Relaxed structures: ZnGeO3

Films of ZnGeO3 with (11-20) faces were cut to different thicknesses. Each has the bulk's composition, and bare surfaces. Indices refer to the conventional cell of the ordered crystal (R-3). The in-plane lattice was held at the bulk's, and all atoms relaxed.

The (11-20) surface of ZnGeO3 (R-3), 5.0 Å film, relaxed in PBEsol:
20
Lattice="7.3716 0.0001 0 -0.6384 5.3959 0 0 0 17.4473" pbc="T T F"
O 5.819 2.349 6.615
O 3.045 1.082 6.821
O 0.218 5.106 6.772
Zn 0.297 1.555 7.095
Ge 4.699 1.211 7.493
Ge 1.803 4.888 7.614
Zn 6.168 4.026 7.672
O 3.661 4.658 7.842
O 1.28 3.002 8.015
O 6.341 0.591 8.377
O 4.397 2.107 9.071
O 1.448 5.091 9.432
O 6.439 3.436 9.606
Ge 0.925 3.206 9.834
Zn 3.932 4.068 9.776
Ge 6.039 1.487 9.954
Zn 3.07 1.143 10.353
O 0.321 1.616 10.626
O 2.51 2.988 10.675
O 4.919 0.349 10.832

The (11-20) surface of ZnGeO3 (R-3), 7.5 Å film, relaxed in PBEsol:
30
Lattice="7.3716 0.0001 0 -0.6384 5.3959 0 0 0 19.9382" pbc="T T F"
O 5.74 2.419 6.636
O 0.17 5.275 6.639
O 3.078 1.2 6.796
Zn 0.285 1.699 7.217
Zn 6.15 4.152 7.45
Ge 1.775 5.013 7.477
Ge 4.697 1.267 7.577
O 3.67 4.729 7.776
O 1.251 3.214 8.049
O 6.344 0.753 8.448
O 1.932 0.011 9.183
O 4.262 1.965 9.274
O 6.29 3.475 9.391
Zn 4.12 4.006 9.567
Ge 0.713 3.741 9.852
Ge 6.02 1.655 10.086
Zn 2.614 1.39 10.372
O 0.444 1.921 10.547
O 2.472 3.431 10.664
O 4.802 5.385 10.755
O 0.389 4.643 11.49
O 5.482 2.182 11.89
O 3.064 0.667 12.162
Ge 2.036 4.129 12.361
Ge 4.958 0.383 12.461
Zn 0.583 1.244 12.488
Zn 6.449 3.697 12.721
O 3.655 4.196 13.142
O 6.563 0.121 13.3
O 0.993 2.977 13.302
